Crystal record: Mo2AlRh (Pmm2)

This crystal was built from Mo2IrRh (Pmm2) by replacing Ir by Al.

Structure relaxed by PBEsol in our DFT code. Relaxed separately: the machine-learned potential PET-OMat-S.

Computing times, on virtual CPUs of a shared AMD EPYC server
Method | k-points | One run
PBEsol (our DFT code) | 14×9×8 | 35 s on 1 CPU
r2SCAN (our DFT code) | 14×9×8 | 71 s on 1 CPU
mBEEF (VASP) | 14×9×8 | not given
HSE06 (our DFT code) | 11×7×7 | 94 s on 2 CPUs
RPA@r2SCAN (VASP) | n/a | not given
PET-OMat-S | n/a | under 1 s on 1 CPU
One run is the wall time to compute the 4-atom cell from scratch, at fixed geometry with those k-points, plus any analysis of its bands, orbitals and charges, which differs between methods. The RPA's time for a cell covers about twenty starts of its program, on the primitive cell and several k-meshes, which count as one run.

A machine-learned potential finds that this structure, once disturbed, distorts and gains at least 45 meV per atom. The plasma energy is the unscreened one, from the bands' slopes on the Fermi surface, which was sampled on a fine grid of its own, and not on the k-mesh. It is not the plasmon's energy, which is shifted by transitions between bands. Among metals that have been measured, Drude fits to optical data mostly come within 10% of such values for simple and noble metals. They are up to about 40% lower for transition metals and their compounds, and lower still for strongly correlated ones. The mean over directions is a root mean square. The product ρλ of resistivity and mean free path follows from the Fermi surface alone, which was sampled on a fine grid of its own, and not on the k-mesh. It assumes one mean free path λ for all electrons, and gives neither ρ nor λ by itself. The smaller it is, the less resistivity a thin film's or wire's surfaces add. As a guide to real films it is rough: among metals that have been measured, fits to resistivity against thickness match it for some, and are larger for most, at times tenfold. The mean over directions is a harmonic one.

{"space_group": "Pmm2 (No. 25)", "abc_angstrom": [2.73, 4.407, 4.854], "angles": [90, 90, 90], "sites": [["Mo", "1a", 0, 0, 0.022], ["Mo", "1b", 0, 0.5, 0.3106], ["Rh", "1c", 0.5, 0, 0.5339], ["Al", "1d", 0.5, 0.5, 0.8147]]}

Property | Method and value
Formation energy (eV/atom) | PBEsol gives −0.175, PET-OMat-S gives −0.178
Volume per atom (Å³) | PBEsol gives 14.60, PET-OMat-S gives 15.03
Drude plasma energy (mean over directions), in eV | PBEsol gives 4.63
Resistivity times mean free path, ρλ (mean over directions), in 10⁻¹⁶ Ω m² | PBEsol gives 10.92

It has no band gap in PBEsol, and the states at the Fermi level are mainly Mo d. It has none in HSE06 either.

At 0 K, PBEsol finds it unstable, with imaginary vibration at the zone centre (down to 39i cm⁻¹). The RPA's numerical error is about 5 meV per atom in a crystal with a clear gap and 15 in one without, or at times three times that, so it doesn't resolve smaller differences. In RPA@r2SCAN (VASP), at the PBEsol geometry and so with some strain energy, this crystal's formation energy from the elements is −0.164 eV/atom.